Crystal record: K3AgBr3I (Cm)

This crystal was built from Ag4Br3I (I-42m) by replacing 75% of the Ag by Na in an ordered pattern, then replacing Na by K.

Structure relaxed by r2SCAN in our DFT code. Relaxed separately: the hybrid HSE06 (our DFT code), PBEsol (our DFT code) and r2SCAN+SOC (our DFT code).

Computing times, on virtual CPUs of a shared AMD EPYC server
Method | k-points | One run
r2SCAN (our DFT code) | 5×5×6 | 2.5 min on 1 CPU
PBEsol (our DFT code) | 5×5×6 | 82 s on 1 CPU
r2SCAN+SOC (our DFT code) | 5×5×6 | 2.2 min on 2 CPUs
RS-DDH (VASP) | 3×3×3 | not given
HSE06 (our DFT code) | 3×3×3 | 94 s on 1 CPU
One run is the wall time to compute the 8-atom cell from scratch, at fixed geometry with those k-points, plus any analysis of its bands, orbitals and charges, which differs between methods. One run of RS-DDH (VASP) leaves out the run for its permittivity. Semilocal runs correct the energies, forces and stresses of HSE06 (our DFT code) for a coarse k-mesh, and a single run's time leaves them out.

The cell's proportions changed by 81% as it relaxed. The formation energy's elemental references include the Br2 molecule and the I2 molecule. The HSE06 k-mesh is coarse, which can put its gap about 0.05 eV off.

Monoclinic, Cm (No. 8), with a = 9.530 Å, b = 9.539 Å, c = 7.845 Å, β = 126.0°
Br 2a (0.527, 0, 0.944), 4b (0.049, 0.264, 0.498)
K 4b (0.300, 0.245, 0.994), 2a (0.804, 0, 0.482)
Ag 2a (0.389, 0, 0.515)
I 2a (0.083, 0, 0.075)

Ag has 3 Br at 2.77 to 2.80 and 1 I at 2.93 Å.

Property | r2SCAN | HSE06 | PBEsol | r2SCAN+SOC
Band gap (eV) | 3.22 | 3.92 | 2.64 | 3.17
Formation energy (eV/atom) | −1.605 | −1.507 | −1.410 | −1.599
Volume per atom (Å³) | 36.06 | 37.33 | 34.96 | 36.06
Mean static permittivity | 5.8 | n/a | 6.5 | n/a
Bulk modulus (GPa) | n/a | 12 | 14 | n/a
Harmonic-mean electron mass (m_e) | 0.397 | 0.382 | 0.357 | 0.396
Harmonic-mean hole mass (m_e) | n/a | n/a | n/a | 3.68
Mean electronic permittivity | 2.85 | n/a | 3.12 | n/a

In r2SCAN the gap is indirect; the valence edge is mainly Br p and Ag d. The hybrid RS-DDH in the program VASP disagrees on the band gap, giving 5.30 eV.

At 0 K, r2SCAN finds no imaginary vibration at the zone centre.